Relaxed structures: GaB5N5P

One point defect at a time was put into GaB5N5P: B vacancy (site 1 of 5); B vacancy (site 2 of 5); N vacancy (site 1 of 5). The perfect cell has 48 atoms. Its lattice was held, and the atoms relaxed.

A neutral B vacancy (site 1 of 5) in GaB5N5P (P3m1), 48-atom cell, relaxed in PBE (VASP):
{"group": "P3m1", "cell": {"a": 5.56, "c": 13.975}, "sites": [["B", "1a", 0, 0, 0.3302], ["B", "1b", "1/3", "2/3", 0.1808], ["B", "1b", "1/3", "2/3", 0.4788], ["B", "1b", "1/3", "2/3", 0.8322], ["B", "3d", 0.0003, 0.5001, 0.3303], ["B", "3d", 0.3178, 0.1589, 0.8329], ["B", "3d", 0.3332, 0.1666, 0.1807], ["B", "3d", 0.335, 0.1675, 0.4789], ["B", "3d", 0.5009, 0.0019, 0.6855], ["Ga", "1a", 0, 0, 0.0043], ["Ga", "3d", 0.5, 0, 0.0043], ["N", "1a", 0, 0, 0.1449], ["N", "1a", 0, 0, 0.4415], ["N", "1a", 0, 0, 0.8009], ["N", "1b", "1/3", "2/3", 0.2931], ["N", "1b", "1/3", "2/3", 0.9409], ["N", "3d", 0.0003, 0.5002, 0.4428], ["N", "3d", 0.0005, 0.5002, 0.1448], ["N", "3d", 0.0028, 0.5014, 0.7944], ["N", "3d", 0.3336, 0.1668, 0.293], ["N", "3d", 0.3343, 0.1671, 0.9424], ["P", "1b", "1/3", "2/3", 0.6215], ["P", "3d", 0.3029, 0.1515, 0.6197]]}

A neutral B vacancy (site 2 of 5) in GaB5N5P (P3m1), 48-atom cell, relaxed in PBE (VASP):
{"group": "P3m1", "cell": {"a": 5.56, "c": 13.975}, "sites": [["B", "1a", 0, 0, 0.1804], ["B", "1a", 0, 0, 0.4798], ["B", "1c", "2/3", "1/3", 0.3298], ["B", "1c", "2/3", "1/3", 0.6855], ["B", "3d", 0.0026, 0.5013, 0.1806], ["B", "3d", 0.0091, 0.5046, 0.8327], ["B", "3d", 0.1663, 0.3327, 0.3302], ["B", "3d", 0.171, 0.342, 0.6887], ["B", "3d", 0.5008, 0.0017, 0.4782], ["Ga", "1c", "2/3", "1/3", 0.0021], ["Ga", "3d", 0.1641, 0.3282, 0.004], ["N", "1a", 0, 0, 0.2942], ["N", "1a", 0, 0, 0.9441], ["N", "1c", "2/3", "1/3", 0.1444], ["N", "1c", "2/3", "1/3", 0.4428], ["N", "1c", "2/3", "1/3", 0.7935], ["N", "3d", 0.0022, 0.5011, 0.9405], ["N", "3d", 0.1663, 0.3325, 0.444], ["N", "3d", 0.1682, 0.3365, 0.1466], ["N", "3d", 0.1883, 0.3767, 0.79], ["N", "3d", 0.5002, 0.0005, 0.2943], ["P", "1a", 0, 0, 0.6251], ["P", "3d", 0.502, 0.0041, 0.6189]]}

A neutral N vacancy (site 1 of 5) in GaB5N5P (P3m1), 48-atom cell, relaxed in PBE (VASP):
{"group": "P3m1", "cell": {"a": 5.56, "c": 13.975}, "sites": [["B", "1b", "1/3", "2/3", 0.3282], ["B", "1b", "1/3", "2/3", 0.7975], ["B", "1c", "2/3", "1/3", 0.1785], ["B", "1c", "2/3", "1/3", 0.4776], ["B", "1c", "2/3", "1/3", 0.8299], ["B", "3d", 0.1604, 0.3209, 0.8269], ["B", "3d", 0.1665, 0.3331, 0.4774], ["B", "3d", 0.1667, 0.3333, 0.1783], ["B", "3d", 0.333, 0.1665, 0.682], ["B", "3d", 0.3336, 0.1668, 0.3285], ["Ga", "1b", "1/3", "2/3", 0.0002], ["Ga", "3d", 0.3331, 0.1665, 0.0016], ["N", "1b", "1/3", "2/3", 0.1418], ["N", "1b", "1/3", "2/3", 0.4399], ["N", "1c", "2/3", "1/3", 0.2911], ["N", "1c", "2/3", "1/3", 0.9384], ["N", "3d", 0.1657, 0.3314, 0.938], ["N", "3d", 0.1666, 0.3333, 0.2909], ["N", "3d", 0.3305, 0.1652, 0.7916], ["N", "3d", 0.3337, 0.1669, 0.4412], ["N", "3d", 0.3338, 0.1669, 0.1424], ["P", "1c", "2/3", "1/3", 0.6201], ["P", "3d", 0.1775, 0.355, 0.6192]]}
